Relaxed structures: Pt8In2As

In Pt8In2As, one In atom in 8 was replaced by Ga, Sn or Pb. All runs used one cell of 44 atoms, in which the atoms and the lattice relaxed.

Pt8In2As (P4/mmm), relaxed in r2SCAN (VASP):
{"group": "P4/mmm", "cell": {"a": 4.011, "c": 11.203}, "sites": [["As", "1b", 0, 0, 0.5], ["In", "2h", 0.5, 0.5, 0.1806], ["Pt", "2f", 0, 0.5, 0], ["Pt", "2g", 0, 0, 0.1795], ["Pt", "4i", 0, 0.5, 0.3627]]}

Pt8In2As (P4/mmm), relaxed in PBEsol (VASP):
{"group": "P4/mmm", "cell": {"a": 3.989, "c": 11.121}, "sites": [["As", "1b", 0, 0, 0.5], ["In", "2h", 0.5, 0.5, 0.1805], ["Pt", "2f", 0, 0.5, 0], ["Pt", "2g", 0, 0, 0.1794], ["Pt", "4i", 0, 0.5, 0.3625]]}

Ga substituting for In in Pt8In2As (P4/mmm), 1 in 8, relaxed in r2SCAN (VASP):
{"group": "I4mm", "cell": {"a": 8.001, "c": 22.367}, "sites": [["As", "8c", 0.2495, 0.2495, 0.5004], ["Ga", "2a", 0, 0, 0.6613], ["In", "2a", 0, 0, 0.1595], ["In", "2a", 0, 0, 0.3397], ["In", "2a", 0, 0, 0.841], ["In", "4b", 0, 0.5, 0.1597], ["In", "4b", 0, 0.5, 0.3394], ["Pt", "8c", 0.2455, 0.2455, 0.6602], ["Pt", "8c", 0.2495, 0.2495, 0.8394], ["Pt", "8d", 0, 0.2459, 0.5699], ["Pt", "8d", 0, 0.2464, 0.7489], ["Pt", "8d", 0, 0.25, 0.4312], ["Pt", "8d", 0, 0.2506, 0.9316], ["Pt", "8d", 0, 0.2506, 0.2493], ["Pt", "8d", 0, 0.2511, 0.0693]]}

Ga substituting for In in Pt8In2As (P4/mmm), 1 in 8, relaxed in PBEsol (VASP):
{"group": "I4mm", "cell": {"a": 7.959, "c": 22.207}, "sites": [["As", "8c", 0.2495, 0.2495, 0.5004], ["Ga", "2a", 0, 0, 0.661], ["In", "2a", 0, 0, 0.1596], ["In", "2a", 0, 0, 0.3397], ["In", "2a", 0, 0, 0.8409], ["In", "4b", 0, 0.5, 0.1598], ["In", "4b", 0, 0.5, 0.3394], ["Pt", "8c", 0.2459, 0.2459, 0.6602], ["Pt", "8c", 0.2495, 0.2495, 0.8394], ["Pt", "8d", 0, 0.246, 0.57], ["Pt", "8d", 0, 0.2465, 0.7489], ["Pt", "8d", 0, 0.25, 0.431], ["Pt", "8d", 0, 0.2505, 0.9315], ["Pt", "8d", 0, 0.2506, 0.2493], ["Pt", "8d", 0, 0.2511, 0.0693]]}

Sn substituting for In in Pt8In2As (P4/mmm), 1 in 8, relaxed in r2SCAN (VASP):
{"group": "I4mm", "cell": {"a": 8.023, "c": 22.405}, "sites": [["As", "8c", 0.2499, 0.2499, 0.9999], ["In", "2a", 0, 0, 0.1598], ["In", "2a", 0, 0, 0.34], ["In", "2a", 0, 0, 0.8408], ["In", "4b", 0, 0.5, 0.1598], ["In", "4b", 0, 0.5, 0.3404], ["Pt", "8c", 0.249, 0.249, 0.66], ["Pt", "8c", 0.25, 0.25, 0.8398], ["Pt", "8d", 0, 0.2496, 0.4313], ["Pt", "8d", 0, 0.2499, 0.5685], ["Pt", "8d", 0, 0.2499, 0.7501], ["Pt", "8d", 0, 0.2501, 0.2498], ["Pt", "8d", 0, 0.2501, 0.0687], ["Pt", "8d", 0, 0.2502, 0.9315], ["Sn", "2a", 0, 0, 0.6602]]}

Sn substituting for In in Pt8In2As (P4/mmm), 1 in 8, relaxed in PBEsol (VASP):
{"group": "I4mm", "cell": {"a": 7.981, "c": 22.246}, "sites": [["As", "8c", 0.2499, 0.2499, 0.9999], ["In", "2a", 0, 0, 0.1598], ["In", "2a", 0, 0, 0.34], ["In", "2a", 0, 0, 0.8407], ["In", "4b", 0, 0.5, 0.1599], ["In", "4b", 0, 0.5, 0.3404], ["Pt", "8c", 0.2493, 0.2493, 0.6601], ["Pt", "8c", 0.25, 0.25, 0.8398], ["Pt", "8d", 0, 0.2496, 0.4312], ["Pt", "8d", 0, 0.2499, 0.7501], ["Pt", "8d", 0, 0.2499, 0.5686], ["Pt", "8d", 0, 0.2501, 0.2499], ["Pt", "8d", 0, 0.2501, 0.0688], ["Pt", "8d", 0, 0.2502, 0.9313], ["Sn", "2a", 0, 0, 0.6601]]}

Pb substituting for In in Pt8In2As (P4/mmm), 1 in 8, relaxed in r2SCAN (VASP):
{"group": "I4mm", "cell": {"a": 8.035, "c": 22.452}, "sites": [["As", "8c", 0.2498, 0.2498, 0.9996], ["In", "2a", 0, 0, 0.1598], ["In", "2a", 0, 0, 0.3402], ["In", "2a", 0, 0, 0.8403], ["In", "4b", 0, 0.5, 0.1599], ["In", "4b", 0, 0.5, 0.3411], ["Pb", "2a", 0, 0, 0.6602], ["Pt", "8c", 0.2473, 0.2473, 0.16], ["Pt", "8c", 0.2498, 0.2498, 0.3401], ["Pt", "8d", 0, 0.2493, 0.0682], ["Pt", "8d", 0, 0.2494, 0.4311], ["Pt", "8d", 0, 0.2494, 0.2503], ["Pt", "8d", 0, 0.2498, 0.9314], ["Pt", "8d", 0, 0.2535, 0.7513], ["Pt", "8d", 0, 0.2538, 0.5674]]}

Pb substituting for In in Pt8In2As (P4/mmm), 1 in 8, relaxed in PBEsol (VASP):
{"group": "I4mm", "cell": {"a": 7.991, "c": 22.285}, "sites": [["As", "8c", 0.2498, 0.2498, 0.9996], ["In", "2a", 0, 0, 0.1598], ["In", "2a", 0, 0, 0.3402], ["In", "2a", 0, 0, 0.8403], ["In", "4b", 0, 0.5, 0.1599], ["In", "4b", 0, 0.5, 0.3411], ["Pb", "2a", 0, 0, 0.6601], ["Pt", "8c", 0.2475, 0.2475, 0.1601], ["Pt", "8c", 0.2498, 0.2498, 0.34], ["Pt", "8d", 0, 0.2494, 0.0684], ["Pt", "8d", 0, 0.2494, 0.431], ["Pt", "8d", 0, 0.2495, 0.2503], ["Pt", "8d", 0, 0.2498, 0.9312], ["Pt", "8d", 0, 0.2532, 0.7512], ["Pt", "8d", 0, 0.2535, 0.5676]]}
